Tetragonal AgCu2AsO4 from first principles

This crystal was modelled from AgCu2AsS4 (I-42m) by replacing S by O.

How was it computed?
Our DFT code relaxed the cell in r2SCAN, with our DFT code's soft PAW datasets, plane waves to 500 eV, Gaussian smearing of 0.1 eV. That geometry also served for PBEsol+U (VASP; U = 7 eV on Cu d). A copy was also relaxed with PBEsol (our DFT code) and the machine-learned potential MACE-MPA-0.

Computing times, on virtual CPUs of a shared AMD EPYC server
Method | k-points | One run
r2SCAN (our DFT code) | 12×12×12 | 2.5 min on 1 CPU
PBEsol (our DFT code) | 12×12×12 | 96 s on 1 CPU
PBEsol+U (VASP) | 12×12×12 | not given
TASK (VASP) | 12×12×12 | not given
r2SCAN (our DFT code, second run) | 12×12×12 | 82 s on 1 CPU
HSE06 (our DFT code) | 11×11×11 | 56 s on 16 CPUs
HISS (our DFT code) | 11×11×11 | 42 s on 16 CPUs
MACE-MPA-0 | n/a | under 1 s on 1 CPU
One run is the wall time to compute the 8-atom cell from scratch, at fixed geometry with those k-points, plus any analysis of its bands, orbitals and charges, which differs between methods.

A machine-learned potential finds that this structure, once disturbed, distorts and gains at least 36 meV per atom. The density of states is a broadened average over interpolated bands, and can be 20% or more from the value at the Fermi level itself.

What does the calculation predict?
Property | r2SCAN | PBEsol | PBEsol+U | MACE-MPA-0
Formation energy (eV/atom) | −0.742 | −0.624 | n/a | −0.771
Volume per atom (Å³) | 12.53 | 12.46 | n/a | 13.30
Density of states at E_F (states/eV per atom) | 0.66 | 0.81 | 0.33 | n/a
Highest phonon at Γ (cm⁻¹) | 728 | 671 | n/a | 642

It has no band gap in r2SCAN, and the states at the Fermi level are mainly Cu d.

What is known of its stability?
At 0 K, r2SCAN finds it unstable, with imaginary vibration at the zone centre (down to 107i cm⁻¹).

Where are the atoms?
data_AgCu2AsO4
_symmetry_space_group_name_H-M 'I-42m'
_symmetry_Int_Tables_number 121
_cell_length_a 5.181
_cell_length_b 5.181
_cell_length_c 7.465
_cell_angle_alpha 90
_cell_angle_beta 90
_cell_angle_gamma 90
loop_
_atom_site_label
_atom_site_fract_x
_atom_site_fract_y
_atom_site_fract_z
O1 0.3106 0.3106 0.1344
Cu1 0 0.5 0.25
As1 0 0 0.5
Ag1 0 0 0